Computed properties of Hf2Ti2NbN5 (Cm)

The starting structure is that of TiN (Fm-3m), with 2/5 of the Ti replaced by Hf and 1/5 of the Ti replaced by Nb in one ordered arrangement.

PBEsol: plane-wave DFT (VASP), gave the structure
MACE-MPA-0: machine-learned potential, relaxed for itself

Computing times, on virtual CPUs of a shared server
Method | k-points | One run
PBEsol (VASP) | 9×9×7 | 3.4 min on 6 CPUs
LAK (VASP) | 9×9×7 | 5.8 min on 12 CPUs
MACE-MPA-0 | n/a | under 1 s on 1 CPU
One run is the wall time to compute the 10-atom cell from scratch, at fixed geometry with those k-points, plus any analysis of its bands, orbitals and charges, which differs between methods.

The density of states is a broadened average over interpolated bands, and can be 20% or more from the value at the Fermi level itself. The k-mesh alone can make changes of about 3% in the density of states, so its trend here is hardly resolved.

Monoclinic, Cm (No. 8), with a = 9.767 Å, b = 4.366 Å, c = 6.911 Å, β = 134.9°
N 2a (0.893, 0, 0.594), 2a (0.707, 0, 0.809), 2a (0.505, 0, 0.003), 2a (0.299, 0, 0.206), 2a (0.093, 0, 0.388)
Ti 2a (0.009, 0, 0.998), 2a (0.802, 0, 0.200)
Nb 2a (0.198, 0, 0.807)
Hf 2a (0.593, 0, 0.390), 2a (0.401, 0, 0.605)

Property | Method and value
Formation energy (eV/atom) | PBEsol gives −1.816, MACE-MPA-0 gives −1.629
Volume per atom (Å³) | PBEsol gives 10.44, MACE-MPA-0 gives 10.79
Bulk modulus (GPa) | MACE-MPA-0 gives 261
Density of states at E_F (states/eV per atom) | PBEsol gives 0.31

It has no band gap in PBEsol.

At 0 K, MACE-MPA-0 finds no imaginary vibration in a supercell of 80 atoms.